Relaxed structures: TiVB2

In TiVB2, every Ti atom was replaced by Cr, Mo or W. Each began in the structure of TiVB2, and the atoms and the lattice relaxed within its symmetry.

TiVB2 (Amm2), relaxed in r2SCAN (VASP):
{"group": "Amm2", "cell": {"a": 3.001, "b": 3.137, "c": 8.293}, "sites": [["B", "2a", 0, 0, 0.5558], ["B", "2b", 0.5, 0, 0.4376], ["Ti", "2b", 0.5, 0, 0.1498], ["V", "2a", 0, 0, 0.8568]]}

TiVB2 (Amm2), relaxed in PBEsol (VASP):
{"group": "Amm2", "cell": {"a": 2.988, "b": 3.115, "c": 8.236}, "sites": [["B", "2a", 0, 0, 0.5566], ["B", "2b", 0.5, 0, 0.4373], ["Ti", "2b", 0.5, 0, 0.1493], ["V", "2a", 0, 0, 0.8568]]}

TiVB2 (Amm2), relaxed in TM (VASP):
{"group": "Amm2", "cell": {"a": 2.995, "b": 3.128, "c": 8.267}, "sites": [["B", "2a", 0, 0, 0.5566], ["B", "2b", 0.5, 0, 0.4376], ["Ti", "2b", 0.5, 0, 0.1492], ["V", "2a", 0, 0, 0.8565]]}

VCrB2 (Amm2), relaxed in r2SCAN (VASP):
{"group": "Amm2", "cell": {"a": 2.927, "b": 2.973, "c": 7.896}, "sites": [["B", "2a", 0, 0, 0.5641], ["B", "2b", 0.5, 0, 0.4371], ["Cr", "2b", 0.5, 0, 0.1466], ["V", "2a", 0, 0, 0.8523]]}

VCrB2 (Amm2), relaxed in PBEsol (VASP):
{"group": "Amm2", "cell": {"a": 2.915, "b": 2.96, "c": 7.869}, "sites": [["B", "2a", 0, 0, 0.5644], ["B", "2b", 0.5, 0, 0.4368], ["Cr", "2b", 0.5, 0, 0.1463], ["V", "2a", 0, 0, 0.8525]]}

VCrB2 (Amm2), relaxed in TM (VASP):
{"group": "Amm2", "cell": {"a": 2.923, "b": 2.969, "c": 7.882}, "sites": [["B", "2a", 0, 0, 0.5643], ["B", "2b", 0.5, 0, 0.4372], ["Cr", "2b", 0.5, 0, 0.1464], ["V", "2a", 0, 0, 0.8521]]}

VMoB2 (Amm2), relaxed in PBEsol (VASP):
{"group": "Amm2", "cell": {"a": 3.011, "b": 3.085, "c": 8.217}, "sites": [["B", "2a", 0, 0, 0.5585], ["B", "2b", 0.5, 0, 0.4359], ["Mo", "2b", 0.5, 0, 0.1488], ["V", "2a", 0, 0, 0.8568]]}

VMoB2 (Amm2), relaxed in TM (VASP):
{"group": "Amm2", "cell": {"a": 3.019, "b": 3.096, "c": 8.242}, "sites": [["B", "2a", 0, 0, 0.5583], ["B", "2b", 0.5, 0, 0.436], ["Mo", "2b", 0.5, 0, 0.1487], ["V", "2a", 0, 0, 0.8569]]}

VWB2 (Amm2), relaxed in PBEsol (VASP):
{"group": "Amm2", "cell": {"a": 3.016, "b": 3.096, "c": 8.209}, "sites": [["B", "2a", 0, 0, 0.5592], ["B", "2b", 0.5, 0, 0.4351], ["V", "2a", 0, 0, 0.8568], ["W", "2b", 0.5, 0, 0.1489]]}

VWB2 (Amm2), relaxed in TM (VASP):
{"group": "Amm2", "cell": {"a": 3.023, "b": 3.105, "c": 8.226}, "sites": [["B", "2a", 0, 0, 0.5594], ["B", "2b", 0.5, 0, 0.4354], ["V", "2a", 0, 0, 0.8565], ["W", "2b", 0.5, 0, 0.1487]]}

VCrB2 (Amm2), held on the lattice of TiVB2, relaxed in r2SCAN (VASP):
{"group": "Amm2", "cell": {"a": 3.001, "b": 3.137, "c": 8.294}, "sites": [["B", "2a", 0, 0, 0.5626], ["B", "2b", 0.5, 0, 0.4391], ["Cr", "2b", 0.5, 0, 0.1438], ["V", "2a", 0, 0, 0.8545]]}

VCrB2 (Amm2), held on the lattice of TiVB2, relaxed in PBEsol (VASP):
{"group": "Amm2", "cell": {"a": 2.988, "b": 3.115, "c": 8.236}, "sites": [["B", "2a", 0, 0, 0.563], ["B", "2b", 0.5, 0, 0.4386], ["Cr", "2b", 0.5, 0, 0.1438], ["V", "2a", 0, 0, 0.8546]]}

VCrB2 (Amm2), held on the lattice of TiVB2, relaxed in TM (VASP):
{"group": "Amm2", "cell": {"a": 2.995, "b": 3.128, "c": 8.268}, "sites": [["B", "2a", 0, 0, 0.5631], ["B", "2b", 0.5, 0, 0.4391], ["Cr", "2b", 0.5, 0, 0.1438], ["V", "2a", 0, 0, 0.854]]}
